Relaxed structures: Ni

One point defect at a time was put into pure Ni: Ni vacancy; O interstitial. The perfect cell has 36 atoms. Its lattice was held, and the atoms relaxed.

A neutral O interstitial in Ni (P63/mmc), 36-atom cell, spin-polarized, relaxed in PBE (Quantum ESPRESSO):
{"group": "P-3m1", "cell": {"a": 7.448, "c": 8.169}, "sites": [["Ni", "6i", 0.1102, 0.5551, 0.3736], ["Ni", "6i", 0.1112, 0.5556, 0.8741], ["Ni", "6i", 0.1116, 0.2232, 0.3775], ["Ni", "6i", 0.1196, 0.2393, 0.8633], ["Ni", "6i", 0.2235, 0.447, 0.6212], ["Ni", "6i", 0.2239, 0.4477, 0.1257], ["O", "1a", 0, 0, 0]]}
